Relaxed structures: C6H7N3OS

Hydrostatic pressure was applied to C6H7N3OS. The atoms and the lattice relaxed at each pressure.

C6H7N3OS (P21/c), relaxed in HSE06+D3 (VASP):
{"group": "P2_1/c", "cell": {"a": 11.564, "b": 5.436, "c": 12.233, "beta": 98.44}, "sites": [["C", "4e", 0.0909, 0.0608, 0.7017], ["C", "4e", 0.1032, 0.2203, 0.6179], ["C", "4e", 0.1766, 0.0789, 0.1544], ["C", "4e", 0.2183, 0.0896, 0.2656], ["C", "4e", 0.2929, 0.5878, 0.8279], ["C", "4e", 0.4366, 0.722, 0.0923], ["H", "4e", 0.041, 0.6076, 0.1979], ["H", "4e", 0.0623, 0.1949, 0.5334], ["H", "4e", 0.1982, 0.5691, 0.6017], ["H", "4e", 0.322, 0.7402, 0.7812], ["H", "4e", 0.3567, 0.1055, 0.5998], ["H", "4e", 0.4238, 0.6146, 0.4401], ["H", "4e", 0.4467, 0.0227, 0.7216], ["N", "4e", 0.3223, 0.568, 0.9326], ["N", "4e", 0.3909, 0.7466, 0.9836], ["N", "4e", 0.406, 0.522, 0.1445], ["O", "4e", 0.4982, 0.112, 0.8628], ["S", "4e", 0.1675, 0.1531, 0.8241]]}

C6H7N3OS (P21/c), relaxed in rVV10 (our DFT code):
{"group": "P2_1/c", "cell": {"a": 11.322, "b": 5.42, "c": 12.208, "beta": 98.5}, "sites": [["C", "4e", 0.0837, 0.0645, 0.6828], ["C", "4e", 0.0966, 0.2343, 0.6016], ["C", "4e", 0.1724, 0.0661, 0.1416], ["C", "4e", 0.2158, 0.0851, 0.2539], ["C", "4e", 0.2907, 0.5895, 0.82], ["C", "4e", 0.4346, 0.7144, 0.0908], ["H", "4e", 0.0324, 0.6053, 0.1761], ["H", "4e", 0.0543, 0.2165, 0.516], ["H", "4e", 0.1943, 0.5879, 0.5909], ["H", "4e", 0.3217, 0.7472, 0.7759], ["H", "4e", 0.3517, 0.1183, 0.5948], ["H", "4e", 0.4228, 0.6128, 0.438], ["H", "4e", 0.4447, 0.0395, 0.719], ["N", "4e", 0.3182, 0.5631, 0.9264], ["N", "4e", 0.3876, 0.7451, 0.9807], ["N", "4e", 0.4024, 0.5093, 0.1415], ["O", "4e", 0.4981, 0.1193, 0.8618], ["S", "4e", 0.1637, 0.146, 0.8095]]}

C6H7N3OS (P21/c), relaxed in r2SCAN+D3(BJ) (our DFT code):
{"group": "P2_1/c", "cell": {"a": 11.192, "b": 5.456, "c": 12.238, "beta": 97.13}, "sites": [["C", "4e", 0.0909, 0.053, 0.7021], ["C", "4e", 0.1029, 0.217, 0.6194], ["C", "4e", 0.1766, 0.0813, 0.1559], ["C", "4e", 0.2194, 0.0939, 0.2666], ["C", "4e", 0.2936, 0.5829, 0.829], ["C", "4e", 0.4358, 0.7184, 0.0931], ["H", "4e", 0.0414, 0.6169, 0.1978], ["H", "4e", 0.0613, 0.1934, 0.5355], ["H", "4e", 0.1976, 0.5695, 0.6041], ["H", "4e", 0.3239, 0.7371, 0.7832], ["H", "4e", 0.3547, 0.1105, 0.601], ["H", "4e", 0.4236, 0.6175, 0.4409], ["H", "4e", 0.4458, 0.0264, 0.7216], ["N", "4e", 0.3215, 0.5612, 0.9338], ["N", "4e", 0.3901, 0.7421, 0.9845], ["N", "4e", 0.4041, 0.5178, 0.1453], ["O", "4e", 0.4989, 0.1147, 0.8626], ["S", "4e", 0.1689, 0.1429, 0.8248]]}

C6H7N3OS (P21/c), relaxed in r2SCAN+D3(BJ)-ATM (our DFT code):
{"group": "P2_1/c", "cell": {"a": 11.262, "b": 5.461, "c": 12.288, "beta": 97.52}, "sites": [["C", "4e", 0.0909, 0.0553, 0.702], ["C", "4e", 0.1032, 0.2189, 0.6197], ["C", "4e", 0.1771, 0.0805, 0.1563], ["C", "4e", 0.2199, 0.0933, 0.2668], ["C", "4e", 0.2943, 0.5829, 0.8292], ["C", "4e", 0.4363, 0.7189, 0.0929], ["H", "4e", 0.0411, 0.6137, 0.1976], ["H", "4e", 0.0615, 0.1956, 0.5359], ["H", "4e", 0.1983, 0.5698, 0.6047], ["H", "4e", 0.3245, 0.7368, 0.7835], ["H", "4e", 0.3555, 0.1095, 0.6007], ["H", "4e", 0.4243, 0.6181, 0.441], ["H", "4e", 0.4458, 0.0248, 0.7213], ["N", "4e", 0.3225, 0.5612, 0.9336], ["N", "4e", 0.3912, 0.7417, 0.9844], ["N", "4e", 0.4044, 0.5191, 0.1451], ["O", "4e", 0.4987, 0.1143, 0.8627], ["S", "4e", 0.1691, 0.1445, 0.8246]]}

C6H7N3OS (P21/c), relaxed in LDA (CP2K):
{"group": "P2_1/c", "cell": {"a": 10.913, "b": 5.341, "c": 11.932, "beta": 94.32}, "sites": [["C", "4e", 0.0939, 0.0291, 0.7159], ["C", "4e", 0.1106, 0.1884, 0.6286], ["C", "4e", 0.1826, 0.1023, 0.1619], ["C", "4e", 0.2203, 0.1048, 0.275], ["C", "4e", 0.2936, 0.5788, 0.8344], ["C", "4e", 0.4384, 0.723, 0.0967], ["H", "4e", 0.0435, 0.6471, 0.2151], ["H", "4e", 0.0733, 0.1555, 0.5424], ["H", "4e", 0.2074, 0.5479, 0.6058], ["H", "4e", 0.3236, 0.7369, 0.7842], ["H", "4e", 0.3487, 0.1027, 0.6079], ["H", "4e", 0.4288, 0.6072, 0.4394], ["H", "4e", 0.447, 0.0298, 0.7311], ["N", "4e", 0.3229, 0.5608, 0.9409], ["N", "4e", 0.3923, 0.7469, 0.9879], ["N", "4e", 0.405, 0.5219, 0.1524], ["O", "4e", 0.493, 0.1051, 0.8616], ["S", "4e", 0.1662, 0.1326, 0.8389]]}

C6H7N3OS (P21/c), at 1 GPa, relaxed in HSE06+D3 (VASP):
{"group": "P2_1/c", "cell": {"a": 11.048, "b": 5.379, "c": 11.986, "beta": 98.08}, "sites": [["C", "4e", 0.0832, 0.0593, 0.6843], ["C", "4e", 0.0928, 0.2295, 0.6016], ["C", "4e", 0.1685, 0.0681, 0.1409], ["C", "4e", 0.2138, 0.0883, 0.2535], ["C", "4e", 0.2892, 0.5893, 0.8198], ["C", "4e", 0.4335, 0.716, 0.0908], ["H", "4e", 0.0329, 0.6128, 0.1785], ["H", "4e", 0.0485, 0.2108, 0.5158], ["H", "4e", 0.1888, 0.5874, 0.5893], ["H", "4e", 0.3207, 0.7462, 0.7745], ["H", "4e", 0.3516, 0.1173, 0.5945], ["H", "4e", 0.4213, 0.6115, 0.4375], ["H", "4e", 0.4447, 0.0383, 0.7198], ["N", "4e", 0.3164, 0.5658, 0.9266], ["N", "4e", 0.3858, 0.7469, 0.9806], ["N", "4e", 0.4027, 0.5096, 0.1414], ["O", "4e", 0.4994, 0.1169, 0.8616], ["S", "4e", 0.1648, 0.1435, 0.8093]]}

C6H7N3OS (P21/c), at 1 GPa, relaxed in rVV10 (our DFT code):
{"group": "P2_1/c", "cell": {"a": 10.896, "b": 5.378, "c": 11.987, "beta": 97.23}, "sites": [["C", "4e", 0.0808, 0.0602, 0.6767], ["C", "4e", 0.0918, 0.2355, 0.5949], ["C", "4e", 0.1679, 0.0611, 0.1355], ["C", "4e", 0.2127, 0.0831, 0.2488], ["C", "4e", 0.2876, 0.5928, 0.8166], ["C", "4e", 0.4329, 0.7094, 0.0904], ["H", "4e", 0.0304, 0.6139, 0.1696], ["H", "4e", 0.0482, 0.2188, 0.5086], ["H", "4e", 0.1888, 0.5971, 0.5845], ["H", "4e", 0.3207, 0.7468, 0.2729], ["H", "4e", 0.3478, 0.1273, 0.5922], ["H", "4e", 0.4201, 0.6083, 0.4372], ["H", "4e", 0.4439, 0.0532, 0.718], ["N", "4e", 0.3129, 0.5639, 0.9245], ["N", "4e", 0.3828, 0.7476, 0.9803], ["N", "4e", 0.4013, 0.0019, 0.6398], ["O", "4e", 0.4979, 0.1244, 0.8609], ["S", "4e", 0.1623, 0.1411, 0.8044]]}

C6H7N3OS (P21/c), at 1 GPa, relaxed in r2SCAN+D3(BJ) (our DFT code):
{"group": "P2_1/c", "cell": {"a": 10.794, "b": 5.389, "c": 11.962, "beta": 97.3}, "sites": [["C", "4e", 0.083, 0.0539, 0.6838], ["C", "4e", 0.0916, 0.2265, 0.6012], ["C", "4e", 0.1676, 0.0697, 0.1399], ["C", "4e", 0.2145, 0.0894, 0.2524], ["C", "4e", 0.2898, 0.5878, 0.8187], ["C", "4e", 0.4332, 0.7118, 0.0908], ["H", "4e", 0.0332, 0.6197, 0.1782], ["H", "4e", 0.0462, 0.2076, 0.5158], ["H", "4e", 0.187, 0.5871, 0.5884], ["H", "4e", 0.3225, 0.7457, 0.7742], ["H", "4e", 0.349, 0.1219, 0.5936], ["H", "4e", 0.4211, 0.6123, 0.4376], ["H", "4e", 0.4437, 0.0447, 0.7187], ["N", "4e", 0.3154, 0.5622, 0.9261], ["N", "4e", 0.3849, 0.7446, 0.9806], ["N", "4e", 0.4013, 0.504, 0.1407], ["O", "4e", 0.499, 0.1219, 0.8613], ["S", "4e", 0.1663, 0.1381, 0.8093]]}

C6H7N3OS (P21/c), at 1 GPa, relaxed in r2SCAN+D3(BJ)-ATM (our DFT code):
{"group": "P2_1/c", "cell": {"a": 10.842, "b": 5.399, "c": 11.983, "beta": 97.37}, "sites": [["C", "4e", 0.0836, 0.0546, 0.6847], ["C", "4e", 0.0926, 0.2264, 0.6021], ["C", "4e", 0.1683, 0.0702, 0.1407], ["C", "4e", 0.2148, 0.0893, 0.2532], ["C", "4e", 0.29, 0.5877, 0.8192], ["C", "4e", 0.4335, 0.7121, 0.0908], ["H", "4e", 0.0339, 0.6185, 0.1791], ["H", "4e", 0.0477, 0.2071, 0.5167], ["H", "4e", 0.1879, 0.586, 0.5892], ["H", "4e", 0.3223, 0.7452, 0.7746], ["H", "4e", 0.3497, 0.121, 0.5939], ["H", "4e", 0.4212, 0.6129, 0.4377], ["H", "4e", 0.4439, 0.0433, 0.7188], ["N", "4e", 0.3159, 0.5622, 0.9264], ["N", "4e", 0.3854, 0.7442, 0.9806], ["N", "4e", 0.4015, 0.5051, 0.1409], ["O", "4e", 0.4991, 0.1216, 0.8615], ["S", "4e", 0.1664, 0.1392, 0.81]]}

C6H7N3OS (P21/c), at 1 GPa, relaxed in LDA (CP2K):
{"group": "P2_1/c", "cell": {"a": 10.6, "b": 5.3, "c": 11.676, "beta": 93.62}, "sites": [["C", "4e", 0.0904, 0.0242, 0.7054], ["C", "4e", 0.1033, 0.1905, 0.6173], ["C", "4e", 0.1754, 0.0968, 0.1515], ["C", "4e", 0.2163, 0.1037, 0.266], ["C", "4e", 0.2898, 0.5812, 0.8274], ["C", "4e", 0.4359, 0.7166, 0.0951], ["H", "4e", 0.0417, 0.6566, 0.2039], ["H", "4e", 0.0638, 0.16, 0.5299], ["H", "4e", 0.1981, 0.5585, 0.5949], ["H", "4e", 0.3208, 0.7425, 0.7775], ["H", "4e", 0.3449, 0.1136, 0.6035], ["H", "4e", 0.4262, 0.6037, 0.4369], ["H", "4e", 0.4459, 0.0447, 0.7294], ["N", "4e", 0.3179, 0.5603, 0.9361], ["N", "4e", 0.3877, 0.7477, 0.9853], ["N", "4e", 0.403, 0.5096, 0.1496], ["O", "4e", 0.4939, 0.1117, 0.861], ["S", "4e", 0.1657, 0.1256, 0.8302]]}

C6H7N3OS (P21/c), at 2 GPa, relaxed in HSE06+D3 (VASP):
{"group": "P2_1/c", "cell": {"a": 10.763, "b": 5.341, "c": 11.775, "beta": 96.83}, "sites": [["C", "4e", 0.0818, 0.0552, 0.681], ["C", "4e", 0.09, 0.2285, 0.5971], ["C", "4e", 0.1655, 0.0656, 0.1362], ["C", "4e", 0.2116, 0.0866, 0.2498], ["C", "4e", 0.2868, 0.5927, 0.8171], ["C", "4e", 0.4323, 0.7119, 0.0905], ["H", "4e", 0.0323, 0.6203, 0.1754], ["H", "4e", 0.0449, 0.2095, 0.5107], ["H", "4e", 0.1852, 0.5923, 0.5837], ["H", "4e", 0.3195, 0.7483, 0.2717], ["H", "4e", 0.3487, 0.1244, 0.5927], ["H", "4e", 0.4191, 0.607, 0.4367], ["H", "4e", 0.4445, 0.0499, 0.7191], ["N", "4e", 0.3122, 0.5673, 0.9253], ["N", "4e", 0.3819, 0.7496, 0.9804], ["N", "4e", 0.4024, 0.5004, 0.1402], ["O", "4e", 0.499, 0.1214, 0.8609], ["S", "4e", 0.1639, 0.1407, 0.8068]]}

C6H7N3OS (P21/c), at 2 GPa, relaxed in rVV10 (our DFT code):
{"group": "P2_1/c", "cell": {"a": 10.649, "b": 5.319, "c": 11.883, "beta": 96.86}, "sites": [["C", "4e", 0.077, 0.0629, 0.6704], ["C", "4e", 0.0872, 0.2431, 0.589], ["C", "4e", 0.1649, 0.0522, 0.1305], ["C", "4e", 0.2112, 0.0784, 0.2441], ["C", "4e", 0.2867, 0.5972, 0.8139], ["C", "4e", 0.4321, 0.7056, 0.0899], ["H", "4e", 0.0258, 0.6132, 0.1628], ["H", "4e", 0.0419, 0.2292, 0.5024], ["H", "4e", 0.1857, 0.6096, 0.5798], ["H", "4e", 0.3222, 0.7403, 0.2714], ["H", "4e", 0.3448, 0.1347, 0.589], ["H", "4e", 0.4194, 0.6043, 0.4369], ["H", "4e", 0.4429, 0.0648, 0.7164], ["N", "4e", 0.3095, 0.5655, 0.9226], ["N", "4e", 0.3802, 0.7499, 0.48], ["N", "4e", 0.4005, 0.0111, 0.6375], ["O", "4e", 0.497, 0.1284, 0.8598], ["S", "4e", 0.1608, 0.1404, 0.7989]]}

C6H7N3OS (P21/c), at 2 GPa, relaxed in r2SCAN+D3(BJ) (our DFT code):
{"group": "P2_1/c", "cell": {"a": 10.527, "b": 5.353, "c": 11.783, "beta": 96.43}, "sites": [["C", "4e", 0.0819, 0.0494, 0.6801], ["C", "4e", 0.089, 0.2242, 0.5963], ["C", "4e", 0.1646, 0.0681, 0.1349], ["C", "4e", 0.2123, 0.0875, 0.2485], ["C", "4e", 0.2873, 0.5915, 0.8158], ["C", "4e", 0.4323, 0.7086, 0.0903], ["H", "4e", 0.0333, 0.6276, 0.1748], ["H", "4e", 0.0432, 0.2042, 0.5102], ["H", "4e", 0.1833, 0.5905, 0.5824], ["H", "4e", 0.3215, 0.749, 0.2714], ["H", "4e", 0.3463, 0.1277, 0.5913], ["H", "4e", 0.4189, 0.6076, 0.4367], ["H", "4e", 0.4437, 0.0549, 0.7177], ["N", "4e", 0.311, 0.5645, 0.9245], ["N", "4e", 0.381, 0.748, 0.9802], ["N", "4e", 0.4013, 0.0042, 0.639], ["O", "4e", 0.4982, 0.1256, 0.8607], ["S", "4e", 0.1657, 0.1361, 0.8065]]}

C6H7N3OS (P21/c), at 2 GPa, relaxed in r2SCAN+D3(BJ)-ATM (our DFT code):
{"group": "P2_1/c", "cell": {"a": 10.575, "b": 5.355, "c": 11.805, "beta": 96.53}, "sites": [["C", "4e", 0.082, 0.0503, 0.6806], ["C", "4e", 0.0893, 0.225, 0.597], ["C", "4e", 0.165, 0.0679, 0.1355], ["C", "4e", 0.2125, 0.0875, 0.249], ["C", "4e", 0.2876, 0.5911, 0.8162], ["C", "4e", 0.4323, 0.7087, 0.0903], ["H", "4e", 0.0331, 0.6262, 0.1753], ["H", "4e", 0.0436, 0.2052, 0.5109], ["H", "4e", 0.1837, 0.5906, 0.5832], ["H", "4e", 0.3216, 0.7494, 0.2717], ["H", "4e", 0.3468, 0.1275, 0.5915], ["H", "4e", 0.4192, 0.6083, 0.4368], ["H", "4e", 0.4437, 0.0542, 0.7178], ["N", "4e", 0.3116, 0.5641, 0.9247], ["N", "4e", 0.3815, 0.7474, 0.9802], ["N", "4e", 0.4013, 0.0036, 0.6392], ["O", "4e", 0.4985, 0.1254, 0.8607], ["S", "4e", 0.1657, 0.1365, 0.8068]]}

C6H7N3OS (P21/c), at 2 GPa, relaxed in LDA (CP2K):
{"group": "P2_1/c", "cell": {"a": 10.378, "b": 5.262, "c": 11.522, "beta": 94.38}, "sites": [["C", "4e", 0.0851, 0.0298, 0.6889], ["C", "4e", 0.0944, 0.2038, 0.6018], ["C", "4e", 0.1685, 0.0834, 0.1385], ["C", "4e", 0.2134, 0.0977, 0.254], ["C", "4e", 0.2877, 0.5862, 0.819], ["C", "4e", 0.4347, 0.7119, 0.0929], ["H", "4e", 0.0363, 0.6532, 0.1855], ["H", "4e", 0.0514, 0.1787, 0.5133], ["H", "4e", 0.1896, 0.5769, 0.5828], ["H", "4e", 0.3203, 0.7498, 0.2706], ["H", "4e", 0.342, 0.1216, 0.5963], ["H", "4e", 0.4247, 0.5998, 0.4343], ["H", "4e", 0.4449, 0.0569, 0.7264], ["N", "4e", 0.3142, 0.5617, 0.9295], ["N", "4e", 0.3847, 0.7495, 0.9818], ["N", "4e", 0.4017, 0.0002, 0.645], ["O", "4e", 0.4937, 0.1171, 0.8599], ["S", "4e", 0.1654, 0.1242, 0.8159]]}

C6H7N3OS (P21/c), at 3 GPa, relaxed in HSE06+D3 (VASP):
{"group": "P2_1/c", "cell": {"a": 10.568, "b": 5.286, "c": 11.665, "beta": 96.27}, "sites": [["C", "4e", 0.0801, 0.054, 0.6769], ["C", "4e", 0.0878, 0.2307, 0.5928], ["C", "4e", 0.1638, 0.0609, 0.1324], ["C", "4e", 0.2103, 0.0837, 0.2466], ["C", "4e", 0.2857, 0.5961, 0.8151], ["C", "4e", 0.4318, 0.7082, 0.0902], ["H", "4e", 0.0307, 0.6242, 0.1712], ["H", "4e", 0.0423, 0.2122, 0.5058], ["H", "4e", 0.1833, 0.5998, 0.5799], ["H", "4e", 0.3204, 0.7431, 0.2703], ["H", "4e", 0.3468, 0.1314, 0.5902], ["H", "4e", 0.418, 0.6033, 0.4365], ["H", "4e", 0.4438, 0.0604, 0.718], ["N", "4e", 0.3092, 0.5684, 0.9241], ["N", "4e", 0.3796, 0.7484, 0.4804], ["N", "4e", 0.402, 0.0079, 0.6386], ["O", "4e", 0.4981, 0.1251, 0.8601], ["S", "4e", 0.1629, 0.1391, 0.8035]]}

C6H7N3OS (P21/c), at 3 GPa, relaxed in rVV10 (our DFT code):
{"group": "P2_1/c", "cell": {"a": 10.425, "b": 5.305, "c": 11.75, "beta": 95.9}, "sites": [["C", "4e", 0.0786, 0.0507, 0.6718], ["C", "4e", 0.0871, 0.2311, 0.589], ["C", "4e", 0.1637, 0.06, 0.1294], ["C", "4e", 0.2103, 0.0835, 0.2438], ["C", "4e", 0.2853, 0.5947, 0.8133], ["C", "4e", 0.4313, 0.7048, 0.0899], ["H", "4e", 0.0292, 0.6288, 0.1651], ["H", "4e", 0.042, 0.214, 0.502], ["H", "4e", 0.1837, 0.602, 0.5774], ["H", "4e", 0.3219, 0.7425, 0.2702], ["H", "4e", 0.3448, 0.1388, 0.5891], ["H", "4e", 0.4175, 0.6028, 0.4362], ["H", "4e", 0.4439, 0.0678, 0.7169], ["N", "4e", 0.3068, 0.5643, 0.9231], ["N", "4e", 0.3774, 0.749, 0.4802], ["N", "4e", 0.4012, 0.0145, 0.6375], ["O", "4e", 0.4973, 0.1278, 0.8597], ["S", "4e", 0.1619, 0.1333, 0.8005]]}

C6H7N3OS (P21/c), at 3 GPa, relaxed in r2SCAN+D3(BJ) (our DFT code):
{"group": "P2_1/c", "cell": {"a": 10.356, "b": 5.285, "c": 11.715, "beta": 96.12}, "sites": [["C", "4e", 0.0797, 0.0504, 0.6751], ["C", "4e", 0.0871, 0.2296, 0.5918], ["C", "4e", 0.164, 0.0613, 0.1314], ["C", "4e", 0.2118, 0.0843, 0.2454], ["C", "4e", 0.2873, 0.5946, 0.8145], ["C", "4e", 0.4319, 0.7059, 0.0902], ["H", "4e", 0.0302, 0.6286, 0.169], ["H", "4e", 0.0411, 0.2115, 0.5052], ["H", "4e", 0.1835, 0.6003, 0.5794], ["H", "4e", 0.3241, 0.7439, 0.2712], ["H", "4e", 0.3444, 0.1347, 0.5893], ["H", "4e", 0.4187, 0.6042, 0.4368], ["H", "4e", 0.443, 0.0642, 0.7168], ["N", "4e", 0.3085, 0.5654, 0.9238], ["N", "4e", 0.3793, 0.75, 0.9804], ["N", "4e", 0.4008, 0.0114, 0.6377], ["O", "4e", 0.4975, 0.1275, 0.8596], ["S", "4e", 0.1641, 0.1347, 0.8023]]}

C6H7N3OS (P21/c), at 3 GPa, relaxed in r2SCAN+D3(BJ)-ATM (our DFT code):
{"group": "P2_1/c", "cell": {"a": 10.397, "b": 5.297, "c": 11.708, "beta": 96.07}, "sites": [["C", "4e", 0.08, 0.0495, 0.6768], ["C", "4e", 0.0869, 0.2276, 0.5931], ["C", "4e", 0.1634, 0.0633, 0.1321], ["C", "4e", 0.2115, 0.0849, 0.2461], ["C", "4e", 0.2867, 0.5943, 0.8145], ["C", "4e", 0.4318, 0.706, 0.0901], ["H", "4e", 0.0309, 0.6293, 0.1712], ["H", "4e", 0.0406, 0.2087, 0.5067], ["H", "4e", 0.1824, 0.5977, 0.5798], ["H", "4e", 0.323, 0.7444, 0.2709], ["H", "4e", 0.3446, 0.1337, 0.5894], ["H", "4e", 0.4183, 0.6041, 0.4368], ["H", "4e", 0.4432, 0.0636, 0.7167], ["N", "4e", 0.3087, 0.5655, 0.9238], ["N", "4e", 0.3792, 0.7498, 0.4803], ["N", "4e", 0.401, 0.011, 0.6376], ["O", "4e", 0.4976, 0.1281, 0.8598], ["S", "4e", 0.1646, 0.1349, 0.8037]]}

C6H7N3OS (P21/c), at 3 GPa, relaxed in LDA (CP2K):
{"group": "P2_1/c", "cell": {"a": 10.2, "b": 5.204, "c": 11.485, "beta": 94.94}, "sites": [["C", "4e", 0.08, 0.038, 0.6781], ["C", "4e", 0.0882, 0.2183, 0.5925], ["C", "4e", 0.165, 0.0693, 0.1312], ["C", "4e", 0.212, 0.0903, 0.2469], ["C", "4e", 0.2875, 0.5916, 0.8148], ["C", "4e", 0.4341, 0.7084, 0.0919], ["H", "4e", 0.0295, 0.6461, 0.1733], ["H", "4e", 0.042, 0.1983, 0.5039], ["H", "4e", 0.1858, 0.5954, 0.577], ["H", "4e", 0.3228, 0.7419, 0.2685], ["H", "4e", 0.3396, 0.1289, 0.5914], ["H", "4e", 0.4247, 0.5963, 0.4336], ["H", "4e", 0.4435, 0.0668, 0.7242], ["N", "4e", 0.3117, 0.563, 0.926], ["N", "4e", 0.3834, 0.7489, 0.4806], ["N", "4e", 0.4004, 0.0081, 0.642], ["O", "4e", 0.4928, 0.1206, 0.8586], ["S", "4e", 0.1639, 0.1255, 0.8062]]}

C6H7N3OS (P21/c), at 4 GPa, relaxed in HSE06+D3 (VASP):
{"group": "P2_1/c", "cell": {"a": 10.401, "b": 5.256, "c": 11.542, "beta": 95.51}, "sites": [["C", "4e", 0.0798, 0.0499, 0.6763], ["C", "4e", 0.0862, 0.228, 0.5912], ["C", "4e", 0.162, 0.0607, 0.1301], ["C", "4e", 0.2092, 0.0832, 0.245], ["C", "4e", 0.2846, 0.5979, 0.8138], ["C", "4e", 0.4314, 0.7057, 0.09], ["H", "4e", 0.0312, 0.6307, 0.1711], ["H", "4e", 0.0402, 0.2084, 0.504], ["H", "4e", 0.1809, 0.6012, 0.5768], ["H", "4e", 0.3207, 0.7402, 0.269], ["H", "4e", 0.3452, 0.1358, 0.5888], ["H", "4e", 0.4168, 0.6, 0.4362], ["H", "4e", 0.4437, 0.0679, 0.7174], ["N", "4e", 0.3066, 0.5697, 0.9238], ["N", "4e", 0.3772, 0.7462, 0.4806], ["N", "4e", 0.4021, 0.0138, 0.6374], ["O", "4e", 0.4972, 0.1282, 0.8596], ["S", "4e", 0.1633, 0.1372, 0.8031]]}

C6H7N3OS (P21/c), at 4 GPa, relaxed in r2SCAN+D3(BJ) (our DFT code):
{"group": "P2_1/c", "cell": {"a": 10.194, "b": 5.259, "c": 11.613, "beta": 95.59}, "sites": [["C", "4e", 0.0791, 0.0474, 0.6742], ["C", "4e", 0.085, 0.2276, 0.5901], ["C", "4e", 0.1618, 0.0607, 0.1291], ["C", "4e", 0.2106, 0.0829, 0.2436], ["C", "4e", 0.2861, 0.5969, 0.813], ["C", "4e", 0.4315, 0.7042, 0.09], ["H", "4e", 0.0306, 0.634, 0.1686], ["H", "4e", 0.038, 0.2083, 0.5034], ["H", "4e", 0.1804, 0.6021, 0.5764], ["H", "4e", 0.3245, 0.741, 0.2698], ["H", "4e", 0.3433, 0.1383, 0.5876], ["H", "4e", 0.4175, 0.6007, 0.4366], ["H", "4e", 0.4433, 0.0706, 0.716], ["N", "4e", 0.3059, 0.5669, 0.9231], ["N", "4e", 0.3771, 0.7474, 0.4805], ["N", "4e", 0.4013, 0.0166, 0.6364], ["O", "4e", 0.4964, 0.1299, 0.8591], ["S", "4e", 0.1645, 0.1336, 0.8017]]}

C6H7N3OS (P21/c), at 4 GPa, relaxed in r2SCAN+D3(BJ)-ATM (our DFT code):
{"group": "P2_1/c", "cell": {"a": 10.242, "b": 5.274, "c": 11.577, "beta": 95.38}, "sites": [["C", "4e", 0.08, 0.0461, 0.6764], ["C", "4e", 0.0851, 0.2251, 0.5915], ["C", "4e", 0.1611, 0.0627, 0.1296], ["C", "4e", 0.2103, 0.0831, 0.2442], ["C", "4e", 0.2852, 0.5977, 0.813], ["C", "4e", 0.4316, 0.7038, 0.0898], ["H", "4e", 0.032, 0.6351, 0.1716], ["H", "4e", 0.0379, 0.2048, 0.5048], ["H", "4e", 0.179, 0.5991, 0.5762], ["H", "4e", 0.3227, 0.7404, 0.2691], ["H", "4e", 0.3432, 0.1373, 0.5877], ["H", "4e", 0.4168, 0.6004, 0.4363], ["H", "4e", 0.4435, 0.071, 0.7159], ["N", "4e", 0.3057, 0.5683, 0.9233], ["N", "4e", 0.3766, 0.7469, 0.4805], ["N", "4e", 0.4017, 0.0168, 0.6363], ["O", "4e", 0.4964, 0.1313, 0.8594], ["S", "4e", 0.1652, 0.1349, 0.8035]]}

C6H7N3OS (P21/c), at 4 GPa, relaxed in LDA (CP2K):
{"group": "P2_1/c", "cell": {"a": 10.056, "b": 5.181, "c": 11.376, "beta": 94.38}, "sites": [["C", "4e", 0.0795, 0.0365, 0.6772], ["C", "4e", 0.0859, 0.2177, 0.5906], ["C", "4e", 0.1624, 0.067, 0.1285], ["C", "4e", 0.2105, 0.0872, 0.2447], ["C", "4e", 0.2858, 0.5957, 0.8131], ["C", "4e", 0.4338, 0.7054, 0.0915], ["H", "4e", 0.0301, 0.65, 0.173], ["H", "4e", 0.0388, 0.1966, 0.5018], ["H", "4e", 0.1822, 0.5986, 0.5734], ["H", "4e", 0.3224, 0.7369, 0.267], ["H", "4e", 0.3384, 0.1339, 0.5893], ["H", "4e", 0.423, 0.5924, 0.4334], ["H", "4e", 0.4438, 0.0747, 0.723], ["N", "4e", 0.3085, 0.5658, 0.9252], ["N", "4e", 0.3806, 0.746, 0.4807], ["N", "4e", 0.401, 0.0149, 0.6403], ["O", "4e", 0.4916, 0.1248, 0.8581], ["S", "4e", 0.1643, 0.1266, 0.8054]]}
